Relaxed structures: BaSnBi2

Films of BaSnBi2 were cut with (001), (010) or (110) faces. Each has the bulk's composition, and bare surfaces. Indices refer to the conventional cell of the ordered crystal (Cmcm). The in-plane lattice was held at the bulk's, and all atoms relaxed.

The (001) surface of BaSnBi2 (Cmcm), 9.0 Å film, relaxed in r2SCAN:
8
Lattice="4.8982 0 0 -2.4491 6.2926 0 0 0 21.0862" pbc="T T F"
Bi 0 5.174 6.36
Sn 2.449 3.855 7.602
Ba 0 1.394 8.436
Bi 0 5.12 9.509
Bi 2.449 1.173 11.577
Ba 2.449 4.899 12.65
Sn 0 2.438 13.485
Bi 2.449 1.119 14.726

The (001) surface of BaSnBi2 (Cmcm), 9.0 Å film, relaxed in PBEsol:
8
Lattice="4.8274 0 0 -2.4137 6.1593 0 0 0 21.0862" pbc="T T F"
Bi 0 4.713 6.66
Sn 2.414 3.492 8.041
Ba 0 1.025 8.358
Bi 0 4.791 9.791
Bi 2.414 1.369 11.295
Ba 2.414 5.134 12.728
Sn 0 2.667 13.045
Bi 2.414 1.446 14.427

The (010) surface of BaSnBi2 (Cmcm), 12.3 Å film, relaxed in r2SCAN:
16
Lattice="9.1715 0 0 0 4.8982 0 0 0 23.7141" pbc="T T F"
Ba 6.879 0 6.66
Bi 0.257 2.449 7.447
Bi 4.329 2.449 7.447
Sn 2.293 0 7.985
Sn 6.879 2.449 9.351
Bi 5.026 0 10.423
Bi 8.732 0 10.423
Ba 2.293 2.449 10.762
Ba 6.879 2.449 12.952
Bi 0.44 0 13.291
Bi 4.146 0 13.291
Sn 2.293 2.449 14.363
Sn 6.879 0 15.729
Bi 4.842 2.449 16.268
Bi 8.915 2.449 16.268
Ba 2.293 0 17.054

The (010) surface of BaSnBi2 (Cmcm), 12.3 Å film, relaxed in PBEsol:
16
Lattice="9.0404 0 0 0 4.8274 0 0 0 23.7141" pbc="T T F"
Ba 6.78 0 6.793
Bi 0.28 2.414 7.537
Bi 4.24 2.414 7.537
Sn 2.26 0 8.085
Sn 6.78 2.414 9.411
Bi 4.947 0 10.399
Bi 8.614 0 10.399
Ba 2.26 2.414 10.803
Ba 6.78 2.414 12.911
Bi 0.427 0 13.315
Bi 4.093 0 13.315
Sn 2.26 2.414 14.303
Sn 6.78 0 15.629
Bi 4.801 2.414 16.177
Bi 8.76 2.414 16.177
Ba 2.26 0 16.922

The (110) surface of BaSnBi2 (Cmcm), 9.0 Å film, relaxed in r2SCAN:
16
Lattice="9.1715 0 0 0 6.7523 0 0 0 21.4356" pbc="T T F"
Ba 6.879 0.378 6.704
Sn 2.293 2.102 7.116
Bi 4.878 4.221 7.743
Bi 8.879 4.221 7.743
Bi 0.648 0.245 8.989
Bi 3.938 0.245 8.989
Sn 6.879 2.628 9.467
Ba 2.293 3.943 10.429
Ba 6.879 5.933 11.006
Sn 2.293 0.496 11.969
Bi 5.233 2.878 12.447
Bi 8.524 2.878 12.447
Bi 0.292 5.655 13.693
Bi 4.294 5.655 13.693
Sn 6.879 1.021 14.32
Ba 2.293 2.745 14.732

The (110) surface of BaSnBi2 (Cmcm), 9.0 Å film, relaxed in PBEsol:
16
Lattice="9.0404 0 0 0 6.6154 0 0 0 21.4356" pbc="T T F"
Ba 6.78 0.521 6.754
Sn 2.26 2.31 7.168
Bi 4.914 4.193 7.89
Bi 8.646 4.193 7.89
Bi 0.591 0.426 8.978
Bi 3.929 0.426 8.978
Sn 6.78 2.409 9.662
Ba 2.26 3.999 10.449
Ba 6.78 5.676 10.987
Sn 2.26 0.651 11.773
Bi 5.111 2.634 12.457
Bi 8.449 2.634 12.457
Bi 0.394 5.483 13.546
Bi 4.126 5.483 13.546
Sn 6.78 0.75 14.268
Ba 2.26 2.539 14.682
